Relaxed structures: Rb3NbSe4

In Rb3NbSe4, every Se atom was replaced by S or Te. Each began in the structure of Rb3NbSe4, and the atoms and the lattice relaxed within its symmetry.

Rb3NbSe4 (I-42m), unstable to distortion according to a learned potential, relaxed in PBEsol (CP2K):
{"group": "I-42m", "cell": {"a": 7.33, "c": 13.547}, "sites": [["Nb", "2a", 0, 0, 0], ["Rb", "2b", 0, 0, 0.5], ["Rb", "4d", 0, 0.5, 0.25], ["Se", "8i", 0.1921, 0.1921, 0.8995]]}

Rb3NbS4 (I-42m), unstable to distortion according to a learned potential, relaxed in PBE (GPAW):
{"group": "I-42m", "cell": {"a": 7.081, "c": 13.166}, "sites": [["Nb", "2a", 0, 0, 0], ["Rb", "2b", 0, 0, 0.5], ["Rb", "4d", 0, 0.5, 0.25], ["S", "8i", 0.1882, 0.1882, 0.9011]]}

Rb3NbS4 (I-42m), unstable to distortion according to a learned potential, relaxed in PBEsol (CP2K):
{"group": "I-42m", "cell": {"a": 7.019, "c": 12.997}, "sites": [["Nb", "2a", 0, 0, 0], ["Rb", "2b", 0, 0, 0.5], ["Rb", "4d", 0, 0.5, 0.25], ["S", "8i", 0.1896, 0.1896, 0.9005]]}

Rb3NbTe4 (I-42m), unstable to distortion according to a learned potential, relaxed in PBEsol (CP2K):
{"group": "I-42m", "cell": {"a": 7.839, "c": 14.633}, "sites": [["Nb", "2a", 0, 0, 0], ["Rb", "2b", 0, 0, 0.5], ["Rb", "4d", 0, 0.5, 0.25], ["Te", "8i", 0.1954, 0.1954, 0.8991]]}

Rb3NbS4 (I-42m), held on the lattice of Rb3NbSe4, relaxed in PBE (GPAW):
{"group": "I-42m", "cell": {"a": 7.371, "c": 13.744}, "sites": [["Nb", "2a", 0, 0, 0], ["Rb", "2b", 0, 0, 0.5], ["Rb", "4d", 0, 0.5, 0.25], ["S", "8i", 0.1812, 0.1812, 0.9037]]}

Rb3NbS4 (I-42m), held on the lattice of Rb3NbSe4, relaxed in PBEsol (CP2K):
{"group": "I-42m", "cell": {"a": 7.33, "c": 13.546}, "sites": [["Nb", "2a", 0, 0, 0], ["Rb", "2b", 0, 0, 0.5], ["Rb", "4d", 0, 0.5, 0.25], ["S", "8i", 0.1819, 0.1819, 0.9029]]}
